Computed properties of TiTa2ZrCo8 (P3m1)

TiTa2ZrCo8 was derived from TiTa2NbCo8 (P3m1; itself made from NbCo2 by substitution) by replacing Nb by Zr.

PBEsol: plane-wave DFT (VASP), gave the structure
PET-OMat-S: machine-learned potential, relaxed for itself

Computing times, on virtual CPUs of a shared server
Method | k-points | One run
PBEsol (VASP) | 8×8×4 | 3.5 min on 16 CPUs
PET-OMat-S | n/a | under 1 s on 1 CPU
One run is the wall time to compute the 12-atom cell from scratch, at fixed geometry with those k-points, plus any analysis of its bands, orbitals and charges, which differs between methods.

The density of states is a broadened average over interpolated bands, and can be 20% or more from the value at the Fermi level itself. The spins were started parallel, and another order may lie lower.

data_TiTa2ZrCo8
_symmetry_space_group_name_H-M 'P3m1'
_symmetry_Int_Tables_number 156
_cell_length_a 4.718
_cell_length_b 4.718
_cell_length_c 7.67
_cell_angle_alpha 90
_cell_angle_beta 90
_cell_angle_gamma 120
loop_
_atom_site_label
_atom_site_fract_x
_atom_site_fract_y
_atom_site_fract_z
Ti1 0.3333 0.6667 0.4438
Co1 0 0 0.4986
Co2 0 0 0.9998
Co3 0.3382 0.1691 0.2538
Co4 0.1683 0.3365 0.7469
Zr1 0.3333 0.6667 0.0708
Ta1 0.6667 0.3333 0.56
Ta2 0.6667 0.3333 0.9249

At 0 K, PET-OMat-S finds no imaginary vibration in a supercell of 48 atoms.

Property | Method and value
Formation energy (eV/atom) | PBEsol gives −0.292, PET-OMat-S gives −0.263
Spin moment per atom (μB) | PBEsol gives 0.25
Volume per atom (Å³) | PBEsol gives 12.32, PET-OMat-S gives 12.80
Bulk modulus (GPa) | PET-OMat-S gives 181
Density of states within 0.4 eV of E_F (states/eV per atom) | PBEsol gives 1.36

It has no band gap in PBEsol, and the states at the Fermi level are mainly Co d.